Relaxed structures: Li3FeN2

A uniaxial stress strained Li3FeN2 along [010]. Positive strain is tensile. Indices refer to the conventional cell of the ordered crystal (Ibam). The atoms and the rest of the lattice relaxed, so that the only stress is the imposed one.

Li3FeN2 (Ibam), -1% uniaxial strain along [010], spin-polarized, relaxed in PBEsol (VASP):
{"group": "C2/m", "cell": {"a": 10.449, "b": 4.616, "c": 4.756, "beta": 117.07}, "sites": [["Fe", "4g", 0, 0.25, 0], ["Li", "4h", 0, 0.25, 0.5], ["Li", "8j", 0.2423, 0.25, 0.7423], ["N", "4i", 0.1138, 0.5, 0.3346], ["N", "4i", 0.1138, 0, 0.893]]}

Li3FeN2 (Ibam), -0.5% uniaxial strain along [010], spin-polarized, relaxed in PBEsol (VASP):
{"group": "C2/m", "cell": {"a": 10.491, "b": 4.614, "c": 4.755, "beta": 116.94}, "sites": [["Fe", "4g", 0, 0.25, 0], ["Li", "4h", 0, 0.25, 0.5], ["Li", "8j", 0.2425, 0.25, 0.7426], ["N", "4i", 0.1137, 0.5, 0.3342], ["N", "4i", 0.1137, 0, 0.8931]]}

Li3FeN2 (Ibam), +0.5% uniaxial strain along [010], spin-polarized, relaxed in PBEsol (VASP):
{"group": "C2/m", "cell": {"a": 10.573, "b": 4.61, "c": 4.752, "beta": 116.7}, "sites": [["Fe", "4g", 0, 0.25, 0], ["Li", "4h", 0, 0.25, 0.5], ["Li", "8j", 0.243, 0.25, 0.743], ["N", "4i", 0.1134, 0.5, 0.3334], ["N", "4i", 0.1134, 0, 0.8934]]}

Li3FeN2 (Ibam), +1% uniaxial strain along [010], spin-polarized, relaxed in PBEsol (VASP):
{"group": "C2/m", "cell": {"a": 10.614, "b": 4.609, "c": 4.75, "beta": 116.57}, "sites": [["Fe", "4g", 0, 0.25, 0], ["Li", "4h", 0, 0.25, 0.5], ["Li", "8j", 0.2432, 0.25, 0.7432], ["N", "4i", 0.1133, 0.5, 0.333], ["N", "4i", 0.1133, 0, 0.8936]]}

Li3FeN2 (Ibam), +1% uniaxial strain along [010], other dimensions held, spin-polarized, relaxed in PBEsol (VASP):
{"group": "Ibam", "cell": {"a": 4.753, "b": 9.493, "c": 4.612}, "sites": [["Fe", "4a", 0, 0, 0.25], ["Li", "4b", 0, 0.5, 0.25], ["Li", "8g", 0, 0.2568, 0.25], ["N", "8j", 0.2197, 0.1133, 0]]}
